Relaxed structures: BiGaCS

Sheets with different numbers of (0001) layers were taken from layered BiGaCS, stacked as in the bulk. Indices refer to the conventional cell of the ordered crystal (R3m). Each sheet stands free in vacuum, and its atoms and in-plane lattice relaxed.

BiGaCS (R3m), relaxed in PBE+D3(BJ) (VASP):
{"group": "R3m", "cell": {"a": 3.593, "c": 23.744}, "sites": [["Bi", "3a", 0, 0, 0.4815], ["C", "3a", 0, 0, 0.1036], ["Ga", "3a", 0, 0, 0.022], ["S", "3a", 0, 0, 0.643]]}

A sheet of BiGaCS (R3m), 1 layer, relaxed in PBE+D3(BJ) (VASP):
4
Lattice="3.5911 0 0 -1.7956 3.11 0 0 0 17.0598" pbc="T T F"
Bi 1.796 1.037 6.492
C 0 2.073 7.546
Ga 0 2.073 9.497
S 0 0 10.564

A sheet of BiGaCS (R3m), 2 layers, relaxed in PBE+D3(BJ) (VASP):
8
Lattice="3.5892 0 0 -1.7946 3.1084 0 0 0 25.2822" pbc="T T F"
Bi 1.795 1.036 6.593
C 0 2.072 7.647
Ga 0 2.072 9.597
S 0 0 10.664
Bi 0 0 14.614
C 1.795 1.036 15.668
Ga 1.795 1.036 17.618
S 0 2.072 18.685

A sheet of BiGaCS (R3m), 3 layers, relaxed in PBE+D3(BJ) (VASP):
12
Lattice="3.5914 0 0 -1.7957 3.1102 0 0 0 33.5046" pbc="T T F"
Bi 1.796 1.037 6.733
C 0 2.073 7.784
Ga 0 2.073 9.729
S 0 0 10.802
Bi 0 0 14.712
C 1.796 1.037 15.768
Ga 1.796 1.037 17.712
S 0 2.073 18.785
Bi 0 2.073 22.696
C 0 0 23.758
Ga 0 0 25.707
S 1.796 1.037 26.775
